Crystal record: K3LiO2 (Pn-3m)

This crystal was derived from Li2O (Fm-3m) by replacing 75% of the Li by Na in an ordered pattern, then replacing Na by K.

VASP relaxed the cell in r2SCAN, with PBE PAW potentials (Li_sv, O, K_sv), a 520 eV cutoff, Gaussian smearing of 0.1 eV. That geometry also served for the hybrid HSE06 (VASP). A copy was also relaxed with PBEsol (VASP).

Computing times, on virtual CPUs of a shared Intel Xeon server
Method | k-points | One run
r2SCAN (VASP) | 6×6×6 | 3.6 min on 4 CPUs
PBEsol (VASP) | 6×6×6 | 3.1 min on 1 CPU
r2SCAN+rVV10 (VASP) | 6×6×6 | 13 min on 2 CPUs
HSE06 (VASP) | 3×3×3 | 3.3 min on 4 CPUs
One run is the wall time to compute the 12-atom cell from scratch, at fixed geometry with those k-points, plus any analysis of its bands, orbitals and charges, which differs between methods.

A machine-learned potential finds that this structure, once disturbed, distorts and gains at least 178 meV per atom.

Property | r2SCAN | HSE06 | PBEsol
Band gap (eV) | 2.06 | 2.96 | 1.61
Formation energy (eV/atom) | −1.145 | n/a | −1.052
Volume per atom (Å³) | 19.21 | n/a | 18.95
Harmonic-mean electron mass (m_e) | 0.452 | n/a | 0.421

In r2SCAN the gap is direct; the valence edge is mainly O p; the conduction edge is mainly K s and Li s.

At 0 K, the machine-learned potential MACE-MPA-0 finds it unstable against strain.

The crystal is cubic (Pn-3m). Its primitive cell in JSON:
{"lattice_angstrom": [[0.0, -6.1314, 0.0], [0.0, 0.0, 6.1314], [-6.1314, 0.0, 0.0]], "species": ["K", "K", "K", "K", "K", "K", "Li", "Li", "O", "O", "O", "O"], "fractional": [[0.25, 0.75, 0.25], [0.25, 0.25, 0.75], [0.75, 0.75, 0.75], [0.75, 0.25, 0.75], [0.75, 0.75, 0.25], [0.25, 0.25, 0.25], [0.75, 0.25, 0.25], [0.25, 0.75, 0.75], [0.0, 0.0, 0.0], [0.0, 0.5, 0.5], [0.5, 0.0, 0.5], [0.5, 0.5, 0.0]]}